Relaxed structures: Mg2HgZnTe4

Films of Mg2HgZnTe4 with (11-20) faces were cut to different thicknesses. Each has the bulk's composition, and bare surfaces. The in-plane lattice was held at the bulk's, and all atoms relaxed.

Mg2HgZnTe4 (P3m1), relaxed in r2SCAN (VASP):
{"group": "P3m1", "cell": {"a": 4.523, "c": 14.86}, "sites": [["Hg", "1a", 0, 0, 0.7529], ["Mg", "1c", "2/3", "1/3", 0.0061], ["Mg", "1c", "2/3", "1/3", 0.4924], ["Te", "1a", 0, 0, 0.4291], ["Te", "1a", 0, 0, 0.9435], ["Te", "1c", "2/3", "1/3", 0.1953], ["Te", "1c", "2/3", "1/3", 0.6811], ["Zn", "1a", 0, 0, 0.2498]]}

The (11-20) surface of Mg2HgZnTe4 (P3m1), 4.5 Å film, relaxed in r2SCAN (VASP):
16
Lattice="14.861 0 0 0 7.8342 0 0 0 15.2485" pbc="T T F"
Te 4.85 6.58 6.149
Te 1.055 3.98 6.227
Te 8.566 3.903 6.26
Te 12.09 6.462 6.487
Zn 10.932 4.263 7.236
Mg 7.352 6.15 7.211
Hg 3.629 4.3 7.254
Mg 14.685 6.145 7.337
Mg 14.685 2.227 7.911
Zn 10.932 0.346 8.013
Hg 3.629 0.383 7.994
Mg 7.352 2.233 8.037
Te 12.09 2.545 8.762
Te 1.055 0.063 9.021
Te 8.566 7.82 8.988
Te 4.85 2.663 9.099

The (11-20) surface of Mg2HgZnTe4 (P3m1), 4.5 Å film, relaxed in PBEsol (Quantum ESPRESSO):
16
Lattice="14.7778 0 0 0 7.7877 0 0 0 15.2485" pbc="T T F"
Te 8.527 3.892 6.226
Te 1.05 3.982 6.2
Te 4.821 6.526 6.16
Te 12.019 6.42 6.466
Zn 10.875 4.227 7.241
Hg 3.6 4.262 7.257
Mg 7.313 6.109 7.252
Mg 14.6 6.118 7.369
Mg 14.6 2.224 7.88
Zn 10.875 0.333 8.008
Hg 3.6 0.368 7.991
Mg 7.313 2.215 7.997
Te 12.019 2.526 8.782
Te 1.05 0.088 9.049
Te 8.527 7.786 9.022
Te 4.821 2.632 9.088

The (11-20) surface of Mg2HgZnTe4 (P3m1), 6.7 Å film, relaxed in r2SCAN (VASP):
24
Lattice="14.861 0 0 0 7.8342 0 0 0 17.4969" pbc="T T F"
Te 4.757 6.755 6.188
Te 0.859 3.741 6.298
Te 8.548 3.75 6.321
Te 11.963 6.61 6.47
Hg 3.455 4.409 6.897
Mg 7.351 6.126 6.858
Mg 14.615 6.147 6.953
Zn 10.931 4.323 7.1
Mg 0.109 2.597 8.748
Te 12.074 2.575 8.748
Te 4.832 2.726 8.748
Mg 7.682 2.679 8.748
Hg 4.164 7.729 8.748
Zn 11.23 7.746 8.748
Te 1.068 7.775 8.748
Te 8.498 7.8 8.748
Zn 10.931 4.323 10.397
Mg 14.615 6.147 10.544
Hg 3.455 4.409 10.6
Mg 7.351 6.126 10.639
Te 11.963 6.61 11.027
Te 0.859 3.741 11.199
Te 8.548 3.75 11.176
Te 4.757 6.755 11.309

The (11-20) surface of Mg2HgZnTe4 (P3m1), 6.7 Å film, relaxed in PBEsol (Quantum ESPRESSO):
24
Lattice="14.7778 0 0 0 7.7877 0 0 0 17.4969" pbc="T T F"
Te 4.717 6.729 6.207
Te 0.862 3.708 6.29
Te 8.505 3.709 6.311
Te 11.886 6.576 6.471
Hg 3.439 4.392 6.922
Mg 7.299 6.074 6.886
Mg 14.532 6.101 6.974
Zn 10.873 4.293 7.12
Te 12.009 2.545 8.748
Mg 0.12 2.612 8.748
Te 4.802 2.709 8.748
Mg 7.658 2.678 8.748
Te 1.08 7.745 8.748
Hg 4.092 7.701 8.748
Zn 11.179 7.689 8.748
Te 8.47 7.758 8.748
Zn 10.873 4.293 10.377
Mg 14.532 6.101 10.523
Hg 3.439 4.392 10.575
Mg 7.299 6.074 10.611
Te 11.886 6.576 11.026
Te 0.862 3.708 11.207
Te 8.505 3.709 11.186
Te 4.717 6.729 11.29

The (11-20) surface of Mg2HgZnTe4 (P3m1), 9.0 Å film, relaxed in r2SCAN (VASP):
32
Lattice="14.861 0 0 0 7.8342 0 0 0 19.7454" pbc="T T F"
Te 4.76 6.694 6.13
Te 0.843 3.797 6.215
Te 8.537 3.802 6.258
Te 11.949 6.585 6.523
Hg 3.423 4.408 6.943
Mg 7.3 6.105 7.009
Mg 14.563 6.099 7.118
Zn 10.877 4.324 7.187
Mg 0.063 2.616 8.597
Mg 7.629 2.636 8.582
Hg 3.927 7.782 8.567
Te 4.798 2.682 8.726
Zn 11.217 7.804 8.729
Te 12.06 2.589 8.788
Te 0.999 7.82 8.818
Te 8.513 7.822 8.807
Te 0.999 3.903 10.928
Te 8.513 3.905 10.939
Zn 11.217 3.887 11.017
Te 12.06 6.506 10.958
Te 4.798 6.6 11.02
Mg 0.063 6.533 11.148
Hg 3.927 3.865 11.178
Mg 7.629 6.553 11.164
Zn 10.877 0.407 12.559
Mg 14.563 2.182 12.627
Mg 7.3 2.188 12.737
Hg 3.423 0.491 12.803
Te 11.949 2.667 13.223
Te 0.843 7.714 13.53
Te 8.537 7.719 13.488
Te 4.76 2.776 13.615

The (11-20) surface of Mg2HgZnTe4 (P3m1), 9.0 Å film, relaxed in PBEsol (Quantum ESPRESSO):
32
Lattice="14.7778 0 0 0 7.7877 0 0 0 19.7454" pbc="T T F"
Te 0.833 3.779 6.199
Te 8.496 3.775 6.236
Te 4.731 6.664 6.165
Te 11.873 6.549 6.546
Hg 3.391 4.392 6.961
Mg 7.244 6.036 7.086
Zn 10.812 4.294 7.216
Mg 14.468 6.039 7.204
Mg 0.071 2.608 8.578
Mg 7.595 2.627 8.558
Hg 3.911 7.753 8.591
Te 4.769 2.679 8.724
Te 11.993 2.559 8.797
Zn 11.154 7.748 8.751
Te 8.474 7.781 8.842
Te 1.018 7.785 8.854
Te 1.018 3.892 10.891
Te 8.474 3.887 10.904
Te 11.993 6.453 10.949
Zn 11.154 3.854 10.994
Te 4.769 6.573 11.021
Hg 3.911 3.859 11.155
Mg 0.071 6.502 11.167
Mg 7.595 6.52 11.187
Zn 10.812 0.4 12.529
Mg 14.468 2.145 12.541
Mg 7.244 2.142 12.659
Hg 3.391 0.498 12.785
Te 11.873 2.655 13.2
Te 0.833 7.673 13.546
Te 8.496 7.669 13.509
Te 4.731 2.77 13.58

The (11-20) surface of Mg2HgZnTe4 (P3m1), 11.2 Å film, relaxed in r2SCAN (VASP):
40
Lattice="14.861 0 0 0 7.8342 0 0 0 21.9939" pbc="T T F"
Te 4.74 6.696 6.108
Te 0.809 3.76 6.244
Te 8.525 3.773 6.293
Te 11.922 6.588 6.556
Hg 3.395 4.414 6.886
Mg 7.288 6.098 6.937
Mg 14.546 6.094 7.059
Zn 10.858 4.325 7.215
Hg 3.936 7.792 8.565
Te 8.491 0 8.716
Mg 0.027 2.608 8.653
Te 4.792 2.681 8.654
Mg 7.621 2.653 8.651
Te 1.008 7.83 8.71
Te 12.036 2.583 8.818
Zn 11.181 7.802 8.773
Te 0.898 3.903 10.997
Hg 3.754 3.885 10.997
Te 8.533 3.908 10.997
Zn 11.22 3.934 10.997
Mg 7.59 6.538 10.997
Te 12.048 6.538 10.997
Mg 0.042 6.575 10.997
Te 4.78 6.563 10.997
Te 12.036 2.583 13.176
Zn 11.181 7.802 13.221
Te 8.491 0 13.278
Mg 0.027 2.608 13.341
Te 4.792 2.681 13.34
Mg 7.621 2.653 13.343
Te 1.008 7.83 13.284
Hg 3.936 7.792 13.429
Zn 10.858 4.325 14.779
Mg 14.546 6.094 14.935
Hg 3.395 4.414 15.108
Mg 7.288 6.098 15.057
Te 11.922 6.588 15.438
Te 0.809 3.76 15.75
Te 8.525 3.773 15.701
Te 4.74 6.696 15.886

The (11-20) surface of Mg2HgZnTe4 (P3m1), 11.2 Å film, relaxed in PBEsol (Quantum ESPRESSO):
40
Lattice="14.7778 0 0 0 7.7877 0 0 0 21.9939" pbc="T T F"
Te 4.704 6.67 6.135
Te 0.802 3.727 6.247
Te 8.474 3.729 6.292
Te 11.839 6.542 6.582
Hg 3.369 4.397 6.91
Mg 7.227 6.03 7
Mg 14.451 6.032 7.13
Zn 10.785 4.285 7.253
Hg 3.929 7.763 8.585
Te 1.031 0.009 8.718
Te 8.46 0.007 8.725
Mg 0.03 2.605 8.662
Mg 7.584 2.649 8.661
Te 4.758 2.684 8.669
Te 11.965 2.55 8.838
Zn 11.127 7.741 8.798
Te 0.896 3.898 10.997
Hg 3.728 3.884 10.997
Te 8.499 3.893 10.997
Zn 11.163 3.902 10.997
Te 4.754 6.535 10.997
Mg 7.557 6.515 10.997
Te 11.983 6.484 10.997
Mg 0.05 6.566 10.997
Te 11.965 2.55 13.156
Zn 11.127 7.741 13.196
Te 1.031 0.009 13.276
Te 8.46 0.007 13.269
Mg 0.03 2.605 13.332
Mg 7.584 2.649 13.333
Te 4.758 2.684 13.324
Hg 3.929 7.763 13.409
Zn 10.785 4.285 14.74
Mg 14.451 6.032 14.864
Mg 7.227 6.03 14.993
Hg 3.369 4.397 15.084
Te 11.839 6.542 15.412
Te 0.802 3.727 15.746
Te 8.474 3.729 15.702
Te 4.704 6.67 15.859
